Relaxed structures from a DFT study of Ir on Ga's site in GaN (P63mc)

They can include metastable forms and reference structures, such as a clean host or a free molecule. Learned potentials proposed many of the starting structures, and made any amorphous part.

A periodic cell (Ga35IrN36, atomic moments summing to 1.7 μB), relaxed in r2SCAN:
72
Lattice="9.5516 0 0 4.7758 8.2719 0 0 0 10.3689" pbc="T T T"
Ga 3.192 1.827 0.013
Ir 9.558 1.834 0.008
Ga 4.753 4.582 -0.001
Ga 7.917 4.626 0.018
Ga 11.137 4.606 0.013
Ga 6.374 7.297 0.019
N 6.402 1.841 1.938
N 12.758 7.375 1.938
N 3.215 1.838 1.959
N 4.78 4.594 1.951
N 7.966 4.606 1.965
N 11.162 4.618 1.96
N 6.383 7.349 1.966
N 9.564 7.356 1.95
N 9.64 1.885 2.083
Ga 1.649 0.908 2.631
Ga 4.807 0.921 2.585
Ga 8 0.938 2.588
Ga 3.189 3.676 2.597
Ga 6.376 3.68 2.588
Ga 9.572 3.727 2.628
Ga 4.786 6.434 2.587
Ga 7.975 6.44 2.603
Ga 11.163 6.455 2.585
N 4.79 0.922 4.536
N 7.98 0.929 4.546
N 3.189 3.678 4.55
N 6.372 3.685 4.536
N 4.787 6.431 4.536
N 7.972 6.44 4.55
N 11.154 6.442 4.537
N 1.617 0.914 4.576
N 9.561 3.698 4.574
Ga 3.203 1.841 5.193
Ga 6.375 1.848 5.162
Ga 9.576 1.851 5.182
Ga 4.78 4.597 5.185
Ga 7.959 4.604 5.187
Ga 11.156 4.608 5.194
Ga 6.376 7.346 5.188
Ga 9.563 7.358 5.184
Ga 12.749 7.352 5.163
N 3.18 1.829 7.144
N 6.35 1.844 7.107
N 9.554 1.835 7.14
N 4.762 4.583 7.136
N 7.94 4.595 7.131
N 11.136 4.591 7.145
N 6.361 7.331 7.132
N 9.55 7.348 7.136
N 12.734 7.329 7.107
Ga 7.939 0.904 7.695
Ga 1.591 0.893 7.767
Ga 4.775 0.915 7.773
Ga 3.171 3.666 7.781
Ga 6.357 3.672 7.772
Ga 9.53 3.683 7.768
Ga 4.77 6.421 7.771
Ga 7.957 6.428 7.779
Ga 11.142 6.43 7.773
N 7.885 0.874 9.611
N 1.668 0.809 9.725
N 4.781 0.918 9.725
N 3.161 3.662 9.734
N 6.351 3.682 9.726
N 9.496 3.794 9.722
N 4.774 6.415 9.725
N 7.969 6.438 9.724
N 11.145 6.436 9.724
Ga 6.37 1.845 10.351
Ga 12.743 7.348 10.351
Ga 9.554 7.353 10.367

A periodic cell (Ga35IrN36, charge +2), relaxed in r2SCAN:
72
Lattice="9.5516 0 0 4.7758 8.2719 0 0 0 10.3689" pbc="T T T"
Ga 3.236 1.876 0.021
Ga 6.31 1.874 0.021
Ga 7.913 4.631 0.018
Ga 11.201 4.622 0.02
Ga 6.375 7.294 0.019
Ga 12.735 7.285 0.021
Ga 9.552 7.353 0.006
N 3.188 1.84 1.949
N 6.361 1.841 1.948
N 9.551 1.836 1.9
N 4.775 4.594 1.941
N 7.954 4.597 1.946
N 11.149 4.595 1.947
N 6.368 7.344 1.947
N 12.735 7.343 1.948
N 9.551 7.351 1.946
Ga 1.632 0.893 2.594
Ga 4.774 0.909 2.601
Ga 7.916 0.893 2.597
Ga 3.191 3.679 2.601
Ga 6.359 3.681 2.6
Ga 9.55 3.722 2.595
Ga 4.776 6.423 2.6
Ga 7.966 6.436 2.601
Ga 11.135 6.434 2.6
N 1.589 0.924 4.532
N 4.778 0.918 4.541
N 7.967 0.923 4.533
N 3.19 3.68 4.542
N 6.369 3.68 4.542
N 9.554 3.672 4.534
N 4.781 6.434 4.541
N 7.964 6.436 4.543
N 11.145 6.436 4.541
Ga 3.192 1.845 5.166
Ga 6.363 1.846 5.166
Ga 9.553 1.839 5.169
Ga 4.779 4.598 5.182
Ga 7.955 4.6 5.17
Ga 11.154 4.599 5.167
Ga 6.37 7.347 5.169
Ga 12.74 7.345 5.165
Ga 9.555 7.355 5.181
N 3.185 1.84 7.125
N 6.36 1.841 7.126
N 9.548 1.833 7.147
N 4.775 4.594 7.133
N 7.956 4.596 7.131
N 11.146 4.595 7.126
N 6.367 7.347 7.13
N 12.734 7.343 7.124
N 9.551 7.351 7.133
Ga 1.609 0.909 7.697
Ga 4.773 0.915 7.75
Ga 7.936 0.904 7.688
Ga 9.552 3.693 7.696
Ga 3.187 3.677 7.757
Ga 6.363 3.677 7.758
Ga 4.775 6.428 7.758
Ga 7.963 6.435 7.755
Ga 11.139 6.432 7.75
N 1.609 0.922 9.717
N 4.773 0.914 9.714
N 7.93 0.904 9.713
N 3.191 3.681 9.716
N 6.374 3.679 9.717
N 9.56 3.691 9.712
N 4.78 6.44 9.717
N 7.971 6.44 9.712
N 11.138 6.434 9.713
Ir 9.534 1.829 10.283
Ga 4.782 4.6 10.365

A periodic cell (Ga35IrN36, charge +4), relaxed in r2SCAN:
72
Lattice="9.5516 0 0 4.7758 8.2719 0 0 0 10.3689" pbc="T T T"
Ga 3.264 1.892 0.038
Ga 6.297 1.89 0.032
Ga 4.793 4.604 0.013
Ga 7.902 4.641 0.028
Ga 11.227 4.635 0.036
Ga 6.386 7.27 0.026
Ga 12.746 7.262 0.031
Ga 9.567 7.356 0.016
N 9.548 1.831 1.853
N 6.373 7.344 1.946
N 3.187 1.843 1.961
N 6.362 1.844 1.958
N 4.777 4.593 1.957
N 7.956 4.598 1.95
N 11.149 4.587 1.96
N 12.74 7.337 1.954
N 9.558 7.352 1.955
Ga 1.651 0.872 2.607
Ga 4.765 0.901 2.616
Ga 7.872 0.863 2.623
Ga 3.195 3.68 2.619
Ga 6.36 3.686 2.618
Ga 9.543 3.745 2.611
Ga 4.783 6.419 2.614
Ga 7.972 6.438 2.609
Ga 11.131 6.43 2.617
N 1.595 0.924 4.534
N 7.968 0.922 4.538
N 9.556 3.674 4.538
N 7.97 6.439 4.545
N 4.785 0.92 4.553
N 3.195 3.681 4.558
N 6.373 3.683 4.558
N 4.786 6.435 4.552
N 11.151 6.436 4.552
Ga 9.561 1.844 5.17
Ga 3.2 1.853 5.18
Ga 6.371 1.856 5.187
Ga 4.785 4.603 5.197
Ga 7.96 4.603 5.183
Ga 11.163 4.603 5.181
Ga 6.377 7.346 5.18
Ga 12.752 7.343 5.185
Ga 9.566 7.356 5.194
N 3.192 1.841 7.14
N 6.368 1.843 7.149
N 9.548 1.833 7.141
N 4.781 4.595 7.143
N 7.961 4.6 7.14
N 11.152 4.594 7.138
N 6.374 7.349 7.137
N 12.739 7.346 7.145
N 9.558 7.353 7.137
Ga 1.604 0.908 7.676
Ga 7.942 0.904 7.68
Ga 9.553 3.688 7.675
Ga 4.774 0.909 7.762
Ga 3.19 3.679 7.769
Ga 6.364 3.683 7.769
Ga 4.78 6.425 7.766
Ga 7.969 6.438 7.758
Ga 11.138 6.432 7.762
N 4.78 0.915 9.722
N 1.59 0.976 9.719
N 9.596 3.649 9.714
N 3.2 3.685 9.722
N 6.382 3.684 9.723
N 4.794 6.444 9.721
N 7.986 6.444 9.715
N 11.146 6.435 9.722
N 7.959 0.918 9.777
Ir 9.541 1.832 10.298

A periodic cell (Ga35IrN36, charge -2), relaxed in r2SCAN:
72
Lattice="9.5516 0 0 4.7758 8.2719 0 0 0 10.3689" pbc="T T T"
Ga 6.29 7.426 0.021
Ga 12.817 7.414 0.011
Ir 9.562 1.488 0.507
N 3.193 1.819 1.924
N 6.368 1.82 1.923
N 4.78 4.567 1.943
N 7.953 4.61 1.946
N 11.157 4.608 1.942
N 9.556 7.345 1.948
N 6.395 7.284 1.989
N 12.719 7.284 1.976
N 9.556 1.956 2.407
Ga 1.604 0.867 2.556
Ga 4.781 0.915 2.562
Ga 7.959 0.866 2.55
Ga 3.174 3.658 2.567
Ga 6.385 3.658 2.568
Ga 9.555 3.796 2.631
Ga 4.78 6.408 2.583
Ga 7.974 6.421 2.595
Ga 11.139 6.42 2.591
N 1.632 0.901 4.54
N 4.785 0.916 4.525
N 7.938 0.9 4.535
N 3.186 3.676 4.525
N 6.38 3.675 4.527
N 4.782 6.422 4.535
N 7.975 6.439 4.548
N 11.142 6.44 4.546
N 9.559 3.756 4.589
Ga 9.56 1.86 5.068
Ga 3.197 1.837 5.17
Ga 6.373 1.835 5.17
Ga 4.783 4.586 5.171
Ga 7.958 4.614 5.209
Ga 11.16 4.615 5.208
Ga 6.376 7.348 5.172
Ga 12.74 7.349 5.171
Ga 9.558 7.356 5.196
N 9.554 1.868 7.038
N 3.196 1.842 7.113
N 6.364 1.841 7.114
N 4.779 4.583 7.119
N 7.941 4.614 7.137
N 11.166 4.612 7.137
N 6.363 7.342 7.107
N 12.743 7.341 7.107
N 9.554 7.352 7.147
Ga 1.561 0.935 7.713
Ga 7.998 0.933 7.712
Ga 4.779 0.923 7.781
Ga 3.183 3.674 7.776
Ga 6.374 3.674 7.776
Ga 9.553 3.68 7.797
Ga 4.778 6.426 7.763
Ga 7.947 6.444 7.816
Ga 11.158 6.442 7.812
N 1.603 0.906 9.602
N 7.975 0.9 9.605
N 4.786 0.942 9.728
N 3.187 3.682 9.723
N 6.38 3.682 9.723
N 9.553 3.849 9.66
N 4.782 6.393 9.702
N 7.923 6.488 9.754
N 11.188 6.481 9.752
Ga 3.132 1.836 10.326
Ga 6.441 1.835 10.326
Ga 7.995 4.612 10.343
Ga 11.116 4.604 10.341
Ga 4.783 4.58 10.355
Ga 9.556 7.357 10.351

A periodic cell (Ga35IrN36, charge -2, atomic moments summing to 1.7 μB), relaxed in r2SCAN:
72
Lattice="9.5516 0 0 4.7758 8.2719 0 0 0 10.3689" pbc="T T T"
Ir 9.601 1.817 0.517
N 3.208 1.838 1.938
N 6.351 1.838 1.934
N 4.78 4.596 1.949
N 7.955 4.615 1.94
N 11.156 4.613 1.942
N 6.382 7.335 1.942
N 12.729 7.338 1.94
N 9.556 7.352 1.946
Ga 1.621 0.906 2.567
Ga 4.777 0.921 2.571
Ga 7.909 0.892 2.594
N 9.525 1.854 2.551
Ga 3.18 3.672 2.57
Ga 6.38 3.672 2.571
Ga 9.553 3.736 2.597
Ga 4.779 6.444 2.571
Ga 7.961 6.434 2.574
Ga 11.149 6.432 2.574
N 4.783 0.917 4.529
N 3.191 3.681 4.528
N 6.376 3.677 4.53
N 4.781 6.436 4.528
N 7.969 6.436 4.53
N 11.147 6.438 4.532
N 1.649 0.894 4.559
N 7.91 0.889 4.575
N 9.56 3.745 4.577
Ga 9.557 1.842 5.047
Ga 3.199 1.839 5.178
Ga 6.362 1.838 5.187
Ga 4.784 4.599 5.168
Ga 7.963 4.608 5.189
Ga 11.156 4.609 5.19
Ga 12.735 7.347 5.188
Ga 6.38 7.351 5.177
Ga 9.558 7.355 5.178
N 9.552 1.835 7.035
N 3.203 1.847 7.116
N 6.356 1.845 7.125
N 4.781 4.593 7.12
N 7.951 4.599 7.127
N 11.162 4.6 7.128
N 6.37 7.331 7.114
N 12.74 7.332 7.125
N 9.556 7.35 7.131
Ga 1.575 0.928 7.727
Ga 7.984 0.927 7.743
Ga 9.556 3.644 7.75
Ga 4.777 0.921 7.788
Ga 3.189 3.674 7.774
Ga 6.372 3.674 7.776
Ga 4.781 6.431 7.773
Ga 7.96 6.431 7.788
Ga 11.15 6.429 7.793
N 1.652 0.891 9.618
N 7.927 0.897 9.639
N 9.561 3.717 9.647
N 4.784 0.927 9.73
N 3.201 3.684 9.72
N 6.369 3.684 9.722
N 4.785 6.426 9.719
N 7.966 6.435 9.728
N 11.156 6.432 9.734
Ga 3.144 1.835 10.34
Ga 6.42 1.833 10.339
Ga 7.997 4.565 10.342
Ga 11.124 4.56 10.345
Ga 6.359 7.398 10.342
Ga 12.763 7.399 10.343
Ga 4.784 4.599 10.363
Ga 9.56 7.356 10.352

A periodic cell (Ga35IrN36, charge -4), relaxed in r2SCAN:
72
Lattice="9.5516 0 0 4.7758 8.2719 0 0 0 10.3689" pbc="T T T"
Ga 2.959 1.863 0.043
Ga 11.099 4.528 0
Ga 6.222 7.521 0.048
Ir 10.057 1.545 0.28
N 6.37 1.825 1.96
N 4.78 4.582 1.952
N 7.963 4.582 1.959
N 11.154 4.594 1.975
N 9.567 7.332 1.967
N 12.731 7.33 1.972
N 3.296 1.841 2.063
N 6.409 7.234 2.062
N 9.438 1.889 2.327
Ga 1.571 0.917 2.386
Ga 4.815 0.896 2.609
Ga 7.928 0.897 2.611
Ga 3.192 3.66 2.588
Ga 6.381 3.657 2.582
Ga 9.547 3.693 2.606
Ga 4.78 6.418 2.587
Ga 7.991 6.393 2.607
Ga 11.152 6.417 2.592
N 1.619 0.9 4.512
N 3.187 3.701 4.542
N 4.751 6.412 4.539
N 4.809 0.885 4.565
N 7.911 0.881 4.587
N 6.373 3.667 4.551
N 9.555 3.728 4.585
N 7.999 6.41 4.562
N 11.139 6.43 4.562
Ga 3.2 1.834 5.099
Ga 9.548 1.835 5.057
Ga 6.375 7.333 5.095
Ga 6.363 1.828 5.231
Ga 4.78 4.588 5.198
Ga 7.962 4.594 5.231
Ga 11.147 4.6 5.213
Ga 9.557 7.343 5.24
Ga 12.727 7.338 5.214
N 3.218 1.874 7.022
N 9.506 1.85 7.025
N 6.344 7.278 7.017
N 4.772 4.584 7.138
N 11.14 4.601 7.148
N 12.717 7.332 7.148
N 6.337 1.837 7.163
N 7.936 4.602 7.162
N 9.53 7.354 7.188
Ga 1.575 0.909 7.532
Ga 7.967 0.926 7.812
Ga 9.538 3.644 7.816
Ga 3.172 3.658 7.779
Ga 6.361 3.668 7.81
Ga 4.773 6.432 7.778
Ga 4.718 0.94 7.852
Ga 11.129 6.427 7.854
Ga 7.905 6.454 7.851
N 1.911 0.713 9.282
N 7.869 0.894 9.684
N 3.195 3.705 9.711
N 9.523 3.778 9.683
N 4.746 6.399 9.71
N 4.731 0.962 9.793
N 6.36 3.674 9.751
N 7.897 6.444 9.787
N 11.139 6.432 9.787
Ga 6.377 1.814 10.363
Ga 4.77 4.592 10.36
Ga 7.978 4.594 10.363
Ga 9.51 7.369 10.358
Ga 12.766 7.42 10.367

A periodic cell (Ga35IrN36, charge -3, atomic moments summing to 0.8 μB), relaxed in r2SCAN:
72
Lattice="9.5516 0 0 4.7758 8.2719 0 0 0 10.3689" pbc="T T T"
Ga 12.819 7.432 0.017
Ga 6.271 7.458 0.037
Ir 9.604 1.469 0.54
N 3.218 1.828 1.937
N 6.357 1.827 1.929
N 4.782 4.573 1.955
N 7.958 4.61 1.951
N 11.157 4.611 1.952
N 6.403 7.277 2.008
N 9.559 7.342 1.958
N 12.718 7.286 1.982
Ga 1.582 0.901 2.5
Ga 7.983 0.899 2.498
N 9.545 1.978 2.538
Ga 4.786 0.913 2.567
Ga 3.174 3.659 2.57
Ga 6.391 3.658 2.571
Ga 4.782 6.42 2.583
Ga 7.976 6.42 2.6
Ga 11.145 6.423 2.595
Ga 9.556 3.8 2.651
N 1.644 0.89 4.534
N 4.786 0.909 4.528
N 7.923 0.887 4.532
N 3.187 3.678 4.532
N 6.38 3.675 4.534
N 4.781 6.418 4.539
N 9.56 3.769 4.617
N 7.979 6.429 4.555
N 11.142 6.432 4.553
Ga 9.558 1.849 5.019
Ga 3.195 1.829 5.157
Ga 6.375 1.827 5.164
Ga 4.783 4.586 5.176
Ga 7.958 4.611 5.226
Ga 11.161 4.612 5.222
Ga 6.38 7.348 5.158
Ga 12.738 7.35 5.167
Ga 9.56 7.351 5.199
N 9.55 1.855 7.021
N 3.206 1.847 7.098
N 6.353 1.844 7.107
N 4.778 4.581 7.123
N 6.363 7.328 7.093
N 12.741 7.328 7.104
N 7.943 4.606 7.156
N 11.164 4.603 7.154
N 9.553 7.349 7.151
Ga 1.571 0.927 7.694
Ga 7.985 0.925 7.71
Ga 4.776 0.924 7.793
Ga 3.186 3.667 7.787
Ga 6.37 3.668 7.788
Ga 9.552 3.652 7.811
Ga 4.779 6.426 7.768
Ga 7.942 6.444 7.824
Ga 11.159 6.439 7.82
N 1.681 0.891 9.555
N 7.902 0.887 9.582
N 4.783 0.938 9.734
N 3.192 3.687 9.73
N 6.372 3.685 9.731
N 9.551 3.786 9.693
N 4.779 6.395 9.701
N 7.923 6.479 9.759
N 11.176 6.464 9.756
Ga 3.128 1.836 10.339
Ga 6.434 1.833 10.334
Ga 4.782 4.59 10.367
Ga 7.994 4.602 10.353
Ga 11.115 4.588 10.354
Ga 9.552 7.359 10.358

A periodic cell (Ga35IrN36, charge -1, atomic moments summing to 0.8 μB), relaxed in r2SCAN:
72
Lattice="9.5516 0 0 4.7758 8.2719 0 0 0 10.3689" pbc="T T T"
Ir 9.553 1.651 0.446
N 3.192 1.837 1.928
N 6.363 1.838 1.927
N 7.955 4.62 1.947
N 11.153 4.617 1.944
N 6.375 7.344 1.944
N 12.735 7.343 1.94
N 9.555 7.356 1.948
N 4.779 4.591 1.951
N 9.553 1.945 2.397
Ga 1.626 0.901 2.595
Ga 4.778 0.926 2.568
Ga 7.928 0.901 2.592
Ga 3.177 3.675 2.576
Ga 6.38 3.675 2.577
Ga 4.779 6.435 2.576
Ga 7.958 6.444 2.581
Ga 11.152 6.442 2.579
Ga 9.553 3.805 2.658
N 4.784 0.925 4.526
N 3.188 3.683 4.533
N 6.379 3.682 4.534
N 4.783 6.436 4.53
N 7.967 6.444 4.535
N 11.15 6.445 4.534
N 1.629 0.911 4.554
N 7.941 0.912 4.552
N 9.56 3.752 4.6
Ga 9.561 1.863 5.09
Ga 3.2 1.844 5.18
Ga 6.368 1.844 5.18
Ga 4.783 4.598 5.172
Ga 7.957 4.619 5.206
Ga 11.162 4.619 5.205
Ga 6.376 7.354 5.177
Ga 9.559 7.36 5.177
Ga 12.742 7.354 5.176
N 9.555 1.844 7.048
N 3.197 1.839 7.123
N 6.363 1.839 7.124
N 4.779 4.586 7.123
N 7.953 4.597 7.143
N 11.157 4.597 7.144
N 6.368 7.332 7.115
N 9.555 7.348 7.13
N 12.741 7.332 7.115
Ga 1.569 0.923 7.712
Ga 7.991 0.923 7.71
Ga 4.779 0.915 7.771
Ga 9.555 3.648 7.777
Ga 3.187 3.672 7.779
Ga 6.371 3.673 7.778
Ga 4.779 6.423 7.768
Ga 7.96 6.432 7.784
Ga 11.149 6.431 7.784
N 1.596 0.892 9.622
N 7.976 0.89 9.624
N 4.785 0.92 9.722
N 3.193 3.676 9.726
N 6.374 3.678 9.726
N 9.556 3.677 9.698
N 4.785 6.409 9.716
N 7.967 6.437 9.728
N 11.152 6.434 9.729
Ga 3.15 1.832 10.334
Ga 6.418 1.834 10.334
Ga 6.355 7.369 10.345
Ga 12.765 7.364 10.344
Ga 4.783 4.583 10.367
Ga 7.993 4.573 10.351
Ga 11.124 4.567 10.352
Ga 9.559 7.351 10.36

A periodic cell (Ga35IrN36, charge -1, atomic moments summing to 2.5 μB), relaxed in r2SCAN:
72
Lattice="9.5516 0 0 4.7758 8.2719 0 0 0 10.3689" pbc="T T T"
Ir 9.598 1.817 0.139
N 4.777 4.595 1.949
N 9.554 7.352 1.945
N 3.186 1.834 1.951
N 6.368 1.835 1.951
N 7.963 4.599 1.951
N 11.143 4.598 1.952
N 6.373 7.353 1.952
N 12.735 7.354 1.952
N 9.544 1.843 2.233
Ga 1.605 0.912 2.618
Ga 4.777 0.918 2.577
Ga 7.941 0.908 2.625
Ga 3.18 3.674 2.579
Ga 6.375 3.674 2.58
Ga 9.553 3.7 2.624
Ga 4.777 6.439 2.581
Ga 7.963 6.434 2.578
Ga 11.146 6.433 2.578
N 4.783 0.919 4.532
N 3.192 3.681 4.533
N 6.372 3.679 4.534
N 4.781 6.435 4.535
N 7.968 6.437 4.533
N 11.148 6.438 4.534
N 1.617 0.911 4.577
N 7.947 0.911 4.581
N 9.558 3.703 4.58
Ga 3.201 1.844 5.181
Ga 6.364 1.843 5.186
Ga 9.558 1.843 5.161
Ga 4.782 4.598 5.179
Ga 7.958 4.605 5.186
Ga 11.157 4.606 5.186
Ga 6.376 7.346 5.182
Ga 12.738 7.347 5.186
Ga 9.558 7.356 5.181
N 3.2 1.846 7.119
N 6.359 1.846 7.125
N 9.555 1.836 7.116
N 4.778 4.594 7.13
N 7.949 4.6 7.125
N 11.159 4.6 7.125
N 6.369 7.334 7.12
N 12.74 7.338 7.125
N 9.555 7.352 7.133
Ga 1.602 0.913 7.741
Ga 4.778 0.921 7.785
Ga 7.957 0.916 7.753
Ga 3.187 3.675 7.776
Ga 6.37 3.676 7.777
Ga 9.553 3.679 7.755
Ga 4.779 6.432 7.776
Ga 7.961 6.432 7.785
Ga 11.149 6.431 7.787
N 1.736 0.84 9.64
N 4.787 0.925 9.73
N 7.855 0.86 9.659
N 3.196 3.681 9.726
N 6.369 3.683 9.727
N 9.556 3.806 9.659
N 4.783 6.43 9.726
N 7.971 6.434 9.727
N 11.154 6.434 9.731
Ga 3.188 1.839 10.359
Ga 6.382 1.84 10.36
Ga 4.781 4.598 10.364
Ga 7.971 4.596 10.359
Ga 11.144 4.592 10.36
Ga 6.376 7.355 10.36
Ga 9.56 7.356 10.355
Ga 12.746 7.365 10.361

A periodic cell (Ga35IrN36, charge +1, atomic moments summing to 0.8 μB), relaxed in r2SCAN:
72
Lattice="9.5516 0 0 4.7758 8.2719 0 0 0 10.3689" pbc="T T T"
Ga 3.216 1.838 0.008
Ga 6.355 1.855 0.008
Ga 7.907 4.642 0.019
Ga 11.173 4.635 0.015
Ga 6.373 7.285 0.015
Ga 12.752 7.312 0.01
N 3.184 1.835 1.948
N 6.367 1.84 1.947
N 9.557 1.863 1.919
N 4.768 4.588 1.94
N 9.55 7.352 1.943
N 12.74 7.352 1.948
N 7.944 4.607 1.955
N 11.146 4.606 1.952
N 6.363 7.342 1.952
Ga 1.609 0.902 2.584
Ga 4.777 0.913 2.588
Ga 7.944 0.912 2.582
Ga 3.18 3.675 2.592
Ga 6.358 3.679 2.593
Ga 9.544 3.718 2.589
Ga 4.773 6.42 2.592
Ga 7.963 6.441 2.597
Ga 11.14 6.443 2.593
N 1.587 0.923 4.535
N 4.779 0.92 4.536
N 7.972 0.927 4.534
N 3.185 3.677 4.539
N 6.365 3.678 4.539
N 9.552 3.677 4.537
N 4.777 6.427 4.536
N 7.965 6.438 4.54
N 11.146 6.439 4.539
Ga 3.19 1.841 5.168
Ga 6.368 1.843 5.168
Ga 9.557 1.846 5.185
Ga 4.775 4.593 5.181
Ga 7.953 4.6 5.169
Ga 11.15 4.6 5.171
Ga 6.367 7.345 5.163
Ga 12.741 7.349 5.164
Ga 9.555 7.356 5.179
N 3.184 1.831 7.124
N 6.366 1.835 7.125
N 4.768 4.585 7.133
N 7.946 4.597 7.121
N 11.143 4.597 7.127
N 6.361 7.333 7.113
N 9.55 7.349 7.13
N 12.737 7.344 7.119
N 9.557 1.841 7.167
Ga 1.613 0.887 7.727
Ga 7.946 0.903 7.721
Ga 9.542 3.711 7.737
Ga 4.776 0.913 7.758
Ga 3.176 3.669 7.763
Ga 6.362 3.674 7.763
Ga 4.773 6.421 7.763
Ga 7.958 6.432 7.761
Ga 11.142 6.435 7.758
N 1.657 0.818 9.704
N 4.789 0.917 9.716
N 7.944 0.883 9.708
N 3.167 3.664 9.72
N 6.367 3.674 9.718
N 9.516 3.808 9.723
N 4.779 6.413 9.718
N 7.97 6.443 9.71
N 11.15 6.449 9.715
Ir 9.587 1.876 10.265
Ga 4.767 4.577 10.361
Ga 9.552 7.353 10.365

A periodic cell (Ga35IrN36, charge +3, atomic moments summing to 0.9 μB), relaxed in r2SCAN:
72
Lattice="9.5516 0 0 4.7758 8.2719 0 0 0 10.3689" pbc="T T T"
Ga 3.252 1.889 0.029
Ga 6.295 1.888 0.024
Ga 4.786 4.603 0.001
Ga 7.902 4.64 0.021
Ga 11.216 4.63 0.027
Ga 6.379 7.277 0.021
Ga 12.739 7.266 0.024
Ga 9.557 7.357 0.009
N 6.358 1.843 1.947
N 9.548 1.833 1.857
N 4.774 4.593 1.943
N 7.954 4.597 1.941
N 11.147 4.59 1.949
N 6.368 7.343 1.942
N 12.735 7.339 1.946
N 9.553 7.352 1.947
N 3.184 1.842 1.951
Ga 1.645 0.877 2.601
Ga 4.768 0.905 2.608
Ga 7.881 0.871 2.609
Ga 3.192 3.681 2.611
Ga 6.357 3.685 2.607
Ga 9.544 3.739 2.602
Ga 4.778 6.419 2.606
Ga 7.971 6.437 2.603
Ga 11.128 6.431 2.608
N 1.588 0.922 4.529
N 4.779 0.919 4.544
N 7.965 0.922 4.53
N 3.19 3.68 4.547
N 6.369 3.681 4.545
N 9.552 3.672 4.531
N 4.781 6.433 4.544
N 7.965 6.437 4.541
N 11.145 6.436 4.544
Ga 3.193 1.848 5.166
Ga 9.553 1.84 5.16
Ga 6.361 1.85 5.169
Ga 4.779 4.598 5.185
Ga 7.952 4.602 5.17
Ga 11.156 4.6 5.167
Ga 6.37 7.343 5.169
Ga 12.741 7.34 5.168
Ga 9.555 7.355 5.183
N 3.184 1.839 7.129
N 6.361 1.841 7.134
N 9.544 1.831 7.138
N 4.775 4.594 7.136
N 7.955 4.597 7.132
N 11.146 4.593 7.129
N 6.367 7.346 7.131
N 12.735 7.343 7.133
N 9.552 7.352 7.133
Ga 1.604 0.908 7.67
Ga 4.771 0.912 7.748
Ga 7.936 0.903 7.665
Ga 9.55 3.69 7.669
Ga 7.966 6.436 7.749
Ga 11.135 6.432 7.749
Ga 3.187 3.678 7.755
Ga 6.362 3.681 7.755
Ga 4.777 6.425 7.755
N 4.774 0.915 9.713
N 7.946 0.916 9.748
N 1.592 0.961 9.714
N 3.194 3.684 9.714
N 6.378 3.683 9.714
N 9.583 3.655 9.706
N 4.786 6.443 9.715
N 7.977 6.443 9.709
N 11.138 6.434 9.713
Ir 9.532 1.826 10.286

A periodic cell (Ga35IrN36, charge -2, atomic moments summing to 1.7 μB), relaxed in r2SCAN:
72
Lattice="9.5516 0 0 4.7758 8.2719 0 0 0 10.3689" pbc="T T T"
Ga 3.125 1.823 0.003
Ga 6.395 1.822 0
Ga 4.76 4.58 0.001
Ga 7.888 4.593 0.04
Ga 11.167 4.576 0.035
Ga 6.322 7.377 0.017
Ga 12.748 7.376 0.015
N 3.168 1.813 1.967
N 6.344 1.814 1.963
N 9.534 1.751 2.042
N 4.755 4.57 1.961
N 7.916 4.597 1.997
N 11.145 4.599 1.997
N 6.347 7.315 1.975
N 9.532 7.33 1.962
N 12.714 7.317 1.974
Ga 9.532 3.609 2.502
Ga 1.569 0.886 2.586
Ga 4.756 0.896 2.589
Ga 7.945 0.888 2.585
Ga 3.164 3.647 2.597
Ga 6.343 3.646 2.597
Ga 4.754 6.412 2.601
Ga 7.94 6.422 2.605
Ga 11.123 6.421 2.607
N 3.177 3.644 4.548
N 6.339 3.644 4.546
N 9.535 3.655 4.518
N 1.593 0.884 4.552
N 4.759 0.892 4.555
N 7.926 0.885 4.552
N 4.757 6.407 4.557
N 7.945 6.422 4.556
N 11.123 6.421 4.559
Ga 9.536 1.808 5.14
Ga 3.166 1.808 5.201
Ga 6.352 1.808 5.2
Ga 4.759 4.571 5.196
Ga 7.942 4.57 5.151
Ga 11.126 4.57 5.154
Ga 6.351 7.329 5.204
Ga 9.534 7.328 5.212
Ga 12.715 7.33 5.205
N 3.162 1.804 7.149
N 6.343 1.804 7.147
N 9.528 1.783 7.073
N 4.753 4.569 7.138
N 7.91 4.569 7.086
N 11.144 4.565 7.092
N 6.344 7.317 7.144
N 12.71 7.317 7.147
N 9.529 7.315 7.163
Ga 9.525 3.635 7.706
Ga 1.551 0.893 7.825
Ga 4.753 0.887 7.816
Ga 7.954 0.894 7.822
Ga 3.158 3.648 7.779
Ga 6.348 3.648 7.777
Ga 4.752 6.409 7.797
Ga 7.932 6.384 7.817
Ga 11.123 6.381 7.816
N 9.508 4.258 9.493
N 1.595 0.877 9.739
N 7.936 0.885 9.739
N 3.199 3.666 9.723
N 6.324 3.664 9.723
N 4.76 6.409 9.744
N 4.761 0.908 9.755
N 7.896 6.465 9.758
N 11.174 6.454 9.761
Ir 9.559 2.418 10.25
Ga 9.534 7.322 10.363
